Computed properties of Cd3MgCu2O6 (P31m)

This crystal was built from CdZnO2 (P3m1; itself made from ZnO by substitution) by replacing 33.3% of the Zn by Mg in an ordered pattern, then replacing Zn by Cu.

How was it computed?
Our DFT code relaxed the cell in r2SCAN, with our DFT code's soft PAW datasets, plane waves to 500 eV, Gaussian smearing of 0.1 eV. A copy was also relaxed with PBEsol (our DFT code), the machine-learned potential PET-OMat-S and WC (Quantum ESPRESSO).

Computing times, on virtual CPUs of a shared Intel Xeon (Granite Rapids) server
Method | k-points | One run
r2SCAN (our DFT code) | 5×6×6 | 3.2 min on 4 CPUs
r2SCAN (VASP) | 5×6×6 | not given
PBEsol (our DFT code) | 5×6×6 | 2.8 min on 2 CPUs
WC (Quantum ESPRESSO) | 5×6×6 | not given
r2SCAN+rVV10 (our DFT code) | 5×6×6 | 3.2 min on 2 CPUs
HSE06 (VASP) | 3×3×3 | not given
PET-OMat-S | n/a | under 1 s on 1 CPU
One run is the wall time to compute the 12-atom cell from scratch, at fixed geometry with those k-points, plus any analysis of its bands, orbitals and charges, which differs between methods.

r2SCAN often misses the gap of magnetic compounds like this one. The density of states is a broadened average over interpolated bands, and can be 20% or more from the value at the Fermi level itself. The spins were started parallel, and another order may lie lower.

Where are the atoms?
The crystal is trigonal, P31m (No. 157), with a = 5.920 Å, c = 5.471 Å. Its sites are O 1a (0, 0, 0.863), 2b (1/3, 2/3, 0.839), 3c (0, 0.6696, 0.408); Mg 1a (0, 0, 0.508); Cu 2b (1/3, 2/3, 0.493); Cd 3c (0, 0.6622, 0.007).

What is known of its stability?
At 0 K, PET-OMat-S finds no imaginary vibration at the zone centre.

What does the calculation predict?
Property | Method and value
Formation energy (eV/atom) | r2SCAN gives −1.143, PBEsol gives −0.994
Spin moment per atom (μB) | r2SCAN gives 0.17, PBEsol gives 0.17, WC gives 0.17
Volume per atom (Å³) | r2SCAN gives 13.84, PBEsol gives 13.67, PET-OMat-S gives 14.40, WC gives 13.76
Bulk modulus (GPa) | PET-OMat-S gives 97
Density of states within 0.4 eV of E_F (states/eV per atom) | r2SCAN gives 0.35, PBEsol gives 0.52, WC gives 0.50

It has no band gap in r2SCAN, and the states at the Fermi level are mainly Cu d and O p.